Relaxed structures: In2Al3As4Sb

In In2Al3As4Sb, every Sb atom was replaced by P or Bi. Each began in the structure of In2Al3As4Sb, and the atoms and the lattice relaxed within its symmetry.

In2Al3As4Sb (R3m), relaxed in r2SCAN:
{"group": "R3m", "cell": {"a": 4.207, "c": 51.495}, "sites": [["Al", "3a", 0, 0, 0.6015], ["Al", "3a", 0, 0, 0.8031], ["Al", "3a", 0, 0, 0.997], ["As", "3a", 0, 0, 0.0445], ["As", "3a", 0, 0, 0.2539], ["As", "3a", 0, 0, 0.6493], ["As", "3a", 0, 0, 0.8506], ["In", "3a", 0, 0, 0.2025], ["In", "3a", 0, 0, 0.3964], ["Sb", "3a", 0, 0, 0.4511]]}

In2Al3As4Sb (R3m), relaxed in PBEsol:
{"group": "R3m", "cell": {"a": 4.199, "c": 51.319}, "sites": [["Al", "3a", 0, 0, 0.003], ["Al", "3a", 0, 0, 0.1969], ["Al", "3a", 0, 0, 0.3986], ["As", "3a", 0, 0, 0.1493], ["As", "3a", 0, 0, 0.3506], ["As", "3a", 0, 0, 0.7461], ["As", "3a", 0, 0, 0.9554], ["In", "3a", 0, 0, 0.6036], ["In", "3a", 0, 0, 0.7975], ["Sb", "3a", 0, 0, 0.549]]}

In2Al3As4P (R3m), relaxed in PBEsol:
{"group": "R3m", "cell": {"a": 4.095, "c": 50.266}, "sites": [["Al", "3a", 0, 0, 0.6013], ["Al", "3a", 0, 0, 0.7985], ["Al", "3a", 0, 0, 0.9991], ["As", "3a", 0, 0, 0.0476], ["As", "3a", 0, 0, 0.2527], ["As", "3a", 0, 0, 0.6503], ["As", "3a", 0, 0, 0.8471], ["In", "3a", 0, 0, 0.2004], ["In", "3a", 0, 0, 0.4011], ["P", "3a", 0, 0, 0.4518]]}

In2Al3As4Bi (R3m), relaxed in PBEsol:
{"group": "R3m", "cell": {"a": 4.224, "c": 51.718}, "sites": [["Al", "3a", 0, 0, 0.6014], ["Al", "3a", 0, 0, 0.8046], ["Al", "3a", 0, 0, 0.9963], ["As", "3a", 0, 0, 0.0437], ["As", "3a", 0, 0, 0.2542], ["As", "3a", 0, 0, 0.6491], ["As", "3a", 0, 0, 0.8518], ["Bi", "3a", 0, 0, 0.4506], ["In", "3a", 0, 0, 0.2032], ["In", "3a", 0, 0, 0.395]]}
